PtSn3S7Se (P3m1)

This crystal was derived from VSn3S7Se (P3m1; itself made from SnS2 by substitution) by replacing V by Ti, then replacing Ti by Pt.

How was it computed?
r2SCAN+rVV10: meta-GGA DFT (VASP), gave the structure
HSE06: hybrid DFT (VASP), at the r2SCAN+rVV10 geometry
rev-vdW-DF2: plane-wave DFT (VASP), relaxed for itself

Computing times, on virtual CPUs of a shared Intel Xeon server
Method | k-points | One run
r2SCAN+rVV10 (VASP) | 10×10×2 | 3 min on 12 CPUs
rev-vdW-DF2 (VASP) | 10×10×2 | 2.6 min on 8 CPUs
HSE06 (VASP) | 6×6×1 | 3.1 min on 12 CPUs
One run is the wall time to compute the 12-atom cell from scratch, at fixed geometry with those k-points, plus any analysis of its bands, orbitals and charges, which differs between methods.

Spin-orbit coupling is left out of the properties listed below, though the crystal holds Pt. The formation energy's elemental references include the S8 molecule.

Where are the atoms?
Trigonal, P3m1 (No. 156), with a = 3.649 Å, c = 23.376 Å
S 1a (0, 0, 0.3672), 1c (2/3, 1/3, 0.1179), 1b (1/3, 2/3, 0.0171), 1b (1/3, 2/3, 0.2416), 1c (2/3, 1/3, 0.6228), 1b (1/3, 2/3, 0.4971), 1b (1/3, 2/3, 0.7528)
Pt 1a (0, 0, 0.0676)
Se 1a (0, 0, 0.8856)
Sn 1c (2/3, 1/3, 0.3045), 1c (2/3, 1/3, 0.8159), 1a (0, 0, 0.5600)

What does the calculation predict?
Property | r2SCAN+rVV10 | HSE06 | rev-vdW-DF2
Band gap (eV) | 0.92 | 1.37 | 0.49
Formation energy (eV/atom) | −0.530 | n/a | −0.467
Volume per atom (Å³) | 22.46 | n/a | 22.42
Harmonic-mean electron mass (m_e) | 0.492 | n/a | n/a
Harmonic-mean hole mass (m_e) | 0.59 | n/a | n/a

In r2SCAN+rVV10 the gap is indirect; the valence edge is mainly Se p; the conduction edge is mainly Sn s and S p. mBJ in the program VASP has no result, as it failed a test of convergence.